Computed properties of Zn8S6SeTe (Cm)

The starting structure is that of ZnS (P6_3mc), with 1/8 of the S replaced by Se and 1/8 of the S replaced by Te in one ordered arrangement.

How was it computed?
The geometry is from PBEsol (VASP, 450 eV cutoff) under symmetry constraints. Single-point runs followed with the hybrid PBE0@PBE (GPAW).

Computing times, on virtual CPUs of a shared server
Method | k-points | One run
PBEsol (VASP) | 7×4×7 | not given
SCAN (GPAW) | 7×4×7 | 84 min on 8 CPUs
PBE0@PBE (GPAW) | 4×3×4 | 42 min on 8 CPUs
One run is the wall time to compute the 16-atom cell from scratch, at fixed geometry with those k-points, plus any analysis of its bands, orbitals and charges, which differs between methods.

Spin-orbit coupling is left out of the properties listed below, though the crystal holds Te. The formation energy's elemental references include the S8 molecule.

What does the calculation predict?
Property | Method and value
Band gap (eV) | PBEsol gives 0.86, PBE0@PBE gives 2.59
Formation energy (eV/atom) | PBEsol gives −0.712
Volume per atom (Å³) | PBEsol gives 20.61

In PBEsol the gap is direct; the valence edge is mainly Te p; the conduction edge is mainly Zn s and S s. Local-orbital PBE in the program SIESTA disagrees on the volume per atom, giving 22.11 Å³.

What is known of its stability?
At 0 K, the machine-learned potential SevenNet-l3i5+D3(BJ) finds no imaginary vibration in a supercell of 64 atoms.

Where are the atoms?
data_Zn8S6SeTe
_symmetry_space_group_name_H-M 'Cm'
_symmetry_Int_Tables_number 8
_cell_length_a 26.245
_cell_length_b 3.876
_cell_length_c 6.703
_cell_angle_alpha 90
_cell_angle_beta 104.78
_cell_angle_gamma 90
loop_
_atom_site_label
_atom_site_fract_x
_atom_site_fract_y
_atom_site_fract_z
S1 0.0325 0 0.3676
S2 0.6569 0 0.6534
S3 0.9018 0 0.9083
S4 0.2788 0 0.9437
S5 0.1593 0 0.1627
S6 0.4064 0 0.3976
Zn1 0.1259 0 0.458
Zn2 0.8802 0 0.5449
Zn3 0.7488 0 0.7535
Zn4 0.9924 0 0.021
Zn5 0.6328 0 0.9674
Zn6 0.3708 0 0.0375
Zn7 0.2503 0 0.2441
Zn8 0.4979 0 0.4733
Se1 0.7839 0 0.451
Te1 0.5312 0 0.8658